NbIr5Ga4 (P4/mmm)

The starting structure is a calculated one from the Alexandria database (agm003644547).

How was it computed?
We optimised the atoms and lattice with plane-wave r2SCAN in our DFT code, keeping the symmetry. For comparison we relaxed it with PBEsol (our DFT code) and the machine-learned potential SevenNet-l3i5.

Computing times, on virtual CPUs of a shared Intel Xeon server
Method | k-points | One run
r2SCAN (our DFT code) | 11×11×2 | 2 min on 1 CPU
r2SCAN (VASP) | 11×11×2 | not given
PBEsol (our DFT code) | 11×11×2 | 85 s on 1 CPU
r2SCAN+D3(BJ)+SOC (our DFT code) | 11×11×2 | 2.4 min on 2 CPUs
HSE06 (our DFT code) | 10×10×2 | 1.9 min on 6 CPUs
SevenNet-l3i5 | n/a | under 1 s on 1 CPU
One run is the wall time to compute the 10-atom cell from scratch, at fixed geometry with those k-points, plus any analysis of its bands, orbitals and charges, which differs between methods.

The density of states is a broadened average over interpolated bands, and can be 20% or more from the value at the Fermi level itself.

Where are the atoms?
The crystal is tetragonal (P4/mmm). Its primitive cell in JSON:
{"lattice_angstrom": [[2.9337, 0.0, 0.0], [0.0, 2.9337, 0.0], [0.0, 0.0, 16.5286]], "species": ["Ga", "Ga", "Ga", "Ga", "Nb", "Ir", "Ir", "Ir", "Ir", "Ir"], "fractional": [[0.0, 0.0, 0.2103], [0.0, 0.0, 0.7897], [0.0, 0.0, 0.4037], [0.0, 0.0, 0.5963], [0.0, 0.0, 0.0], [0.5, 0.5, 0.5], [0.5, 0.5, 0.1159], [0.5, 0.5, 0.8841], [0.5, 0.5, 0.3079], [0.5, 0.5, 0.6921]]}

What does the calculation predict?
Property | r2SCAN | PBEsol | SevenNet-l3i5
Formation energy (eV/atom) | −0.508 | −0.465 | −0.443
Volume per atom (Å³) | 14.23 | 14.10 | 14.83
Bulk modulus (GPa) | n/a | 254 | 231
Density of states at E_F (states/eV per atom) | 0.26 | 0.29 | n/a
Shear modulus (GPa) | n/a | 94 | 42
Debye temperature from elasticity (K) | n/a | 339 | 229
Highest phonon at Γ (cm⁻¹) | n/a | 260 | 277

It has no band gap in r2SCAN. It has none in HSE06 either.

What is known of its stability?
At 0 K, PBEsol finds no imaginary vibration at the zone centre.